Relaxed structures: ScVO4

In ScVO4, one Sc atom in 4 was replaced by Na, In or Sb. All runs used one cell of 24 atoms, in which the atoms and the lattice relaxed.

ScVO4 (I41/a), relaxed in r2SCAN+D3(BJ):
{"group": "I4_1/a", "origin": 2, "cell": {"a": 4.839, "c": 10.568}, "sites": [["O", "16f", 0.1623, 0.4889, 0.2924], ["Sc", "4a", 0, 0.25, 0.125], ["V", "4b", 0, 0.25, 0.625]]}

ScVO4 (started in I41/a), relaxed in HSE12:
{"group": "C2/c", "cell": {"a": 6.826, "b": 10.618, "c": 4.827, "beta": 135.0}, "sites": [["O", "8f", 0.1594, 0.2937, 0.1492], ["O", "8f", 0.2398, 0.0437, 0.3303], ["Sc", "4e", 0, 0.125, 0.75], ["V", "4e", 0, 0.375, 0.25]]}

Na substituting for Sc in ScVO4 (I41/a), 1 in 4, spin-polarized, relaxed in HSE06:
24
Lattice="-2.314 2.4597 5.4451 -2.314 2.4597 -5.4451 -4.8546 -5.1463 0" pbc="T T T"
Sc -7.09 -2.595 -5.397
O -5.953 -1.95 -3.693
O -3.398 1.701 -3.53
V -4.798 -2.63 -2.701
V -4.685 2.403 -2.671
O -5.665 -3.927 -1.866
O -3.931 -1.333 -1.866
O -5.338 1.187 -1.653
O -4.031 3.619 -1.653
O -3.23 1.004 -0.908
O -6.342 -1.398 -0.818
V -2.339 2.484 -0.113
Sc -4.82 -0.205 0.048
O -6.113 -3.548 0.782
O -3.483 -1.712 0.782
O -5.828 1.666 0.859
O -3.542 3.14 0.859
O -5.957 -0.85 1.752
O -3.657 0.645 1.915
Na -4.798 -2.63 2.69
Sc -4.685 2.403 2.686
O -3.825 1.342 4.537
O -5.568 -1.402 4.627
V -4.717 -0.138 5.332

Na substituting for Sc in ScVO4 (I41/a), 1 in 4, spin-polarized, relaxed in PBEsol:
24
Lattice="-2.4064 2.443 5.3585 -2.4064 2.443 -5.3585 -4.8725 -4.9455 0" pbc="T T T"
Sc -7.255 -2.476 -5.351
O -6.035 -1.803 -3.684
O -3.506 1.677 -3.516
V -4.828 2.428 -2.655
O -5.655 -3.806 -1.829
O -4.06 -1.169 -1.829
O -5.514 1.234 -1.651
O -4.141 3.622 -1.651
O -3.193 1.077 -0.901
O -6.428 -1.308 -0.846
Sc -4.866 -0.056 0.007
V -2.407 2.416 -0.03
O -6.12 -3.378 0.85
O -3.595 -1.597 0.85
O -5.959 1.699 0.88
O -3.696 3.158 0.88
O -6.086 -0.73 1.674
O -3.743 0.736 1.842
Na -4.858 -2.488 2.675
V -7.264 -0.045 2.676
Sc -4.828 2.428 2.67
O -5.694 -1.225 4.513
O -4.057 1.336 4.457
V -4.842 -0.003 5.328

Na substituting for Sc in ScVO4 (I41/a), 1 in 4, spin-polarized, relaxed in r2SCAN:
24
Lattice="-2.3241 2.4606 5.4047 -2.3241 2.4606 -5.4047 -4.8643 -5.1373 0" pbc="T T T"
Sc -7.127 -2.592 -5.363
O -5.967 -1.944 -3.663
O -3.414 1.694 -3.533
V -4.81 -2.623 -2.655
V -4.702 2.407 -2.662
O -5.682 -3.947 -1.83
O -3.939 -1.298 -1.83
O -5.388 1.184 -1.648
O -4.016 3.63 -1.648
O -3.229 1.034 -0.922
O -6.341 -1.409 -0.841
V -2.348 2.467 -0.105
Sc -4.818 -0.192 0.042
O -6.109 -3.538 0.814
O -3.511 -1.707 0.814
O -5.842 1.661 0.864
O -3.563 3.152 0.864
O -5.978 -0.841 1.742
O -3.667 0.659 1.872
Na -4.81 -2.623 2.669
Sc -4.702 2.407 2.673
O -3.851 1.319 4.483
O -5.604 -1.376 4.564
V -4.732 -0.115 5.3

Na substituting for Sc in ScVO4 (I41/a), 1 in 4, spin-polarized, relaxed in r2SCAN+D3(BJ):
24
Lattice="-2.3139 2.4525 5.3694 -2.3139 2.4525 -5.3694 -4.8534 -5.1302 0" pbc="T T T"
Sc -7.108 -2.595 -5.327
O -5.947 -1.942 -3.634
O -3.398 1.686 -3.522
V -4.684 2.396 -2.651
V -4.797 -2.621 -2.625
O -5.678 -3.944 -1.804
O -3.916 -1.299 -1.804
O -5.374 1.172 -1.643
O -3.994 3.62 -1.643
O -3.222 1.032 -0.922
O -6.316 -1.413 -0.845
V -2.333 2.457 -0.108
Sc -4.8 -0.195 0.042
O -6.09 -3.532 0.824
O -3.504 -1.711 0.824
O -5.823 1.648 0.86
O -3.545 3.144 0.86
O -5.961 -0.849 1.735
O -3.657 0.654 1.847
Na -4.797 -2.621 2.652
Sc -4.684 2.396 2.653
O -3.832 1.308 4.447
O -5.592 -1.378 4.524
V -4.722 -0.117 5.262

Na substituting for Sc in ScVO4 (I41/a), 1 in 4, spin-polarized, relaxed in HSE12:
24
Lattice="-2.3081 2.4503 5.4303 -2.3081 2.4503 -5.4303 -4.8624 -5.1456 0" pbc="T T T"
Sc -7.09 -2.611 -5.376
O -5.951 -1.955 -3.682
O -3.397 1.68 -3.519
V -4.801 -2.634 -2.692
V -4.678 2.389 -2.657
O -5.669 -3.928 -1.865
O -3.933 -1.34 -1.865
O -5.34 1.191 -1.643
O -4.016 3.587 -1.643
O -3.208 0.985 -0.892
O -6.336 -1.4 -0.815
V -7.188 -2.654 -0.115
Sc -4.819 -0.206 0.055
O -6.12 -3.552 0.767
O -3.482 -1.716 0.767
O -5.822 1.643 0.851
O -3.533 3.135 0.851
O -5.958 -0.863 1.748
O -3.65 0.648 1.911
Na -4.801 -2.634 2.689
Sc -4.678 2.389 2.659
O -3.84 1.343 4.538
O -5.574 -1.418 4.616
V -4.722 -0.164 5.315

In substituting for Sc in ScVO4 (I41/a), 1 in 4, relaxed in HSE06:
24
Lattice="-2.4197 2.4222 5.3729 -2.4197 2.4222 -5.3729 -4.8488 -4.8538 0" pbc="T T T"
O -6.101 -1.672 -3.574
O -3.582 1.65 -3.544
V -4.846 -2.429 -2.686
Sc -2.422 -0.002 -2.685
V -4.842 2.42 -2.678
O -5.618 -3.698 -1.831
O -4.075 -1.161 -1.831
O -5.61 1.166 -1.793
O -4.073 3.673 -1.793
O -3.197 1.153 -0.873
O -6.471 -1.184 -0.848
Sc -4.834 0.002 -0.001
Sc -0.01 -0.007 -0.001
V -7.254 2.421 -0.005
V -2.43 2.419 -0.005
O -6.03 -3.231 0.852
O -3.663 -1.628 0.852
O -5.993 1.653 0.865
O -3.69 3.187 0.865
O -6.011 -0.765 1.799
O -3.682 0.768 1.829
In -4.846 -2.429 2.685
O -5.642 -1.252 4.525
O -4.067 1.265 4.5

In substituting for Sc in ScVO4 (I41/a), 1 in 4, relaxed in PBEsol:
24
Lattice="-2.4235 2.4247 5.3238 -2.4235 2.4247 -5.3238 -4.852 -4.8545 0" pbc="T T T"
O -6.108 -1.666 -3.567
O -3.574 1.642 -3.528
V -4.851 -2.428 -2.66
Sc -2.425 -0.001 -2.661
V -4.848 2.423 -2.66
O -5.63 -3.71 -1.799
O -4.071 -1.147 -1.799
O -5.62 1.171 -1.752
O -4.076 3.676 -1.752
O -6.463 -1.18 -0.859
O -3.205 1.145 -0.88
Sc -4.833 0.007 0
Sc -0.016 -0.009 0
V -7.26 2.425 -0.002
V -2.436 2.422 -0.002
O -6.035 -3.245 0.866
O -3.667 -1.612 0.866
O -5.989 1.649 0.871
O -3.708 3.198 0.871
O -6.017 -0.766 1.757
O -3.698 0.781 1.795
In -4.851 -2.428 2.661
O -4.068 1.277 4.444
O -5.662 -1.252 4.465

In substituting for Sc in ScVO4 (I41/a), 1 in 4, relaxed in r2SCAN:
24
Lattice="-2.4298 2.431 5.353 -2.4298 2.431 -5.353 -4.8642 -4.8666 0" pbc="T T T"
O -6.122 -1.667 -3.574
O -3.59 1.647 -3.542
V -4.863 -2.434 -2.676
Sc -2.431 -0.001 -2.675
V -4.861 2.43 -2.673
O -5.644 -3.712 -1.813
O -4.082 -1.157 -1.813
O -5.636 1.174 -1.774
O -4.085 3.686 -1.774
O -6.486 -1.183 -0.859
O -3.213 1.154 -0.878
Sc -4.849 0.005 0
Sc -0.013 -0.008 0
V -7.281 2.431 -0.002
V -2.44 2.429 -0.002
O -6.048 -3.246 0.865
O -3.678 -1.623 0.865
O -6.012 1.653 0.871
O -3.709 3.207 0.871
O -6.033 -0.771 1.779
O -3.702 0.781 1.811
In -4.863 -2.434 2.675
O -5.67 -1.255 4.494
O -4.078 1.274 4.475

In substituting for Sc in ScVO4 (I41/a), 1 in 4, relaxed in r2SCAN+D3(BJ):
24
Lattice="-2.4246 2.4252 5.3263 -2.4246 2.4252 -5.3263 -4.8519 -4.8533 0" pbc="T T T"
O -6.107 -1.659 -3.562
O -3.581 1.641 -3.529
V -4.851 -2.427 -2.663
Sc -2.425 -0.001 -2.662
V -4.85 2.425 -2.661
O -5.632 -3.702 -1.8
O -4.071 -1.152 -1.8
O -5.625 1.173 -1.761
O -4.075 3.677 -1.761
O -6.469 -1.179 -0.86
O -3.207 1.152 -0.878
Sc -4.837 0.006 0
Sc -0.013 -0.008 0
V -7.265 2.426 -0.001
V -2.435 2.423 -0.001
O -6.034 -3.239 0.866
O -3.669 -1.616 0.866
O -5.998 1.647 0.871
O -3.702 3.202 0.871
O -6.02 -0.77 1.765
O -3.694 0.783 1.797
In -4.851 -2.427 2.662
O -4.068 1.272 4.449
O -5.658 -1.25 4.466

In substituting for Sc in ScVO4 (I41/a), 1 in 4, relaxed in HSE12:
24
Lattice="-2.4174 2.4177 5.3573 -2.4174 2.4177 -5.3573 -4.8364 -4.8369 0" pbc="T T T"
O -6.089 -1.661 -3.563
O -3.578 1.648 -3.536
Sc -2.418 0 -2.678
V -4.835 2.417 -2.675
O -5.602 -3.681 -1.825
O -4.07 -1.156 -1.825
O -5.599 1.169 -1.79
O -4.072 3.666 -1.79
O -3.19 1.155 -0.871
O -6.463 -1.177 -0.845
Sc -4.826 0.006 0
Sc -0.009 -0.007 0
V -7.243 2.421 -0.001
V -2.428 2.414 -0.001
O -6.017 -3.217 0.851
O -3.655 -1.621 0.851
O -5.986 1.653 0.864
O -3.685 3.182 0.864
O -6 -0.759 1.794
O -3.675 0.769 1.821
In -4.836 -2.419 2.678
V -7.253 -0.001 2.676
O -5.626 -1.243 4.512
O -4.063 1.262 4.486

Sb substituting for Sc in ScVO4 (I41/a), 1 in 4, relaxed in HSE06:
24
Lattice="-2.4686 2.4613 5.4402 -2.4686 2.4613 -5.4402 -4.8633 -4.8487 0" pbc="T T T"
V -4.884 0.053 -5.386
O -6.116 -1.653 -3.67
O -3.609 1.656 -3.576
O -5.62 -3.7 -1.894
O -4.144 -1.112 -1.894
O -5.594 1.295 -1.77
O -4.243 3.665 -1.77
O -6.509 -1.24 -0.786
O -3.177 1.174 -0.838
Sc -4.891 0.113 -0.002
Sc -4.946 4.847 -0.002
V -2.484 2.446 0.055
O -6.026 -3.257 0.904
O -3.737 -1.555 0.904
O -6.06 1.715 0.856
O -3.777 3.245 0.856
O -6.116 -0.698 1.77
O -3.76 0.842 1.864
Sb -4.882 -2.406 2.466
V -2.45 0.018 2.686
V -7.35 0.055 2.714
Sc -4.919 2.48 2.696
O -4.192 1.324 4.602
O -5.723 -1.11 4.654

Sb substituting for Sc in ScVO4 (I41/a), 1 in 4, relaxed in PBEsol:
24
Lattice="-2.4636 2.4526 5.3541 -2.4636 2.4526 -5.3541 -4.8629 -4.8408 0" pbc="T T T"
V -4.875 0.045 -5.318
O -6.118 -1.65 -3.611
O -3.59 1.648 -3.548
V -4.879 -2.404 -2.659
O -5.636 -3.716 -1.824
O -4.122 -1.093 -1.824
O -5.626 1.268 -1.747
O -4.196 3.669 -1.747
O -3.204 1.164 -0.863
O -6.498 -1.195 -0.831
Sc -4.874 0.077 -0.002
V -2.484 2.439 0.036
Sc -4.948 4.86 -0.002
O -6.06 -3.259 0.892
O -3.698 -1.55 0.892
O -6.05 1.7 0.862
O -3.772 3.238 0.862
O -6.103 -0.706 1.743
O -3.769 0.837 1.806
Sb -4.879 -2.404 2.589
V -2.448 0.016 2.612
Sc -4.911 2.469 2.67
O -5.724 -1.161 4.523
O -4.155 1.32 4.491

Sb substituting for Sc in ScVO4 (I41/a), 1 in 4, relaxed in r2SCAN:
24
Lattice="-2.4736 2.4657 5.4066 -2.4736 2.4657 -5.4066 -4.8719 -4.856 0" pbc="T T T"
V -4.891 0.051 -5.357
O -6.132 -1.644 -3.641
O -3.614 1.65 -3.574
V -4.891 -2.409 -2.691
O -5.642 -3.719 -1.859
O -4.139 -1.099 -1.859
O -5.631 1.291 -1.761
O -4.225 3.678 -1.761
O -3.198 1.176 -0.853
O -6.507 -1.226 -0.805
Sc -4.897 0.101 -0.009
Sc -4.959 4.868 -0.009
V -2.492 2.452 0.05
O -6.047 -3.264 0.906
O -3.734 -1.554 0.906
O -6.071 1.706 0.862
O -3.785 3.263 0.862
O -6.123 -0.709 1.766
O -3.769 0.853 1.833
Sb -4.891 -2.409 2.5
V -2.455 0.019 2.652
Sc -4.928 2.485 2.688
O -5.748 -1.127 4.601
O -4.185 1.328 4.554

Sb substituting for Sc in ScVO4 (I41/a), 1 in 4, relaxed in r2SCAN+D3(BJ):
24
Lattice="-2.4658 2.4575 5.3704 -2.4658 2.4575 -5.3704 -4.8602 -4.8436 0" pbc="T T T"
V -4.877 0.048 -5.325
O -6.116 -1.639 -3.617
O -3.601 1.644 -3.558
V -4.878 -2.404 -2.667
O -5.631 -3.713 -1.837
O -4.125 -1.095 -1.837
O -5.624 1.283 -1.75
O -4.203 3.668 -1.75
O -3.195 1.171 -0.856
O -6.49 -1.217 -0.815
Sc -4.881 0.092 -0.007
V -2.485 2.445 0.045
Sc -4.946 4.859 -0.007
O -6.039 -3.257 0.902
O -3.717 -1.551 0.902
O -6.055 1.697 0.862
O -3.772 3.253 0.862
O -6.106 -0.711 1.753
O -3.76 0.849 1.813
Sb -4.878 -2.404 2.515
V -2.448 0.018 2.629
Sc -4.914 2.475 2.672
O -4.166 1.322 4.514
O -5.732 -1.134 4.556

Sb substituting for Sc in ScVO4 (I41/a), 1 in 4, relaxed in HSE12:
24
Lattice="-2.4617 2.4557 5.4271 -2.4617 2.4557 -5.4271 -4.8555 -4.8432 0" pbc="T T T"
V -4.873 0.051 -5.374
O -6.102 -1.656 -3.663
O -3.603 1.654 -3.567
O -5.606 -3.695 -1.889
O -4.139 -1.115 -1.889
O -5.578 1.292 -1.762
O -4.234 3.654 -1.762
O -6.498 -1.246 -0.783
O -3.166 1.171 -0.837
Sc -4.881 0.11 -0.003
Sc -4.932 4.836 -0.003
V -2.479 2.439 0.053
O -6.014 -3.252 0.902
O -3.731 -1.557 0.902
O -6.047 1.712 0.856
O -3.766 3.234 0.856
O -6.104 -0.698 1.764
O -3.748 0.836 1.86
Sb -4.872 -2.405 2.453
V -2.445 0.017 2.685
V -7.334 0.051 2.707
Sc -4.906 2.473 2.69
O -5.709 -1.107 4.644
O -4.185 1.319 4.59
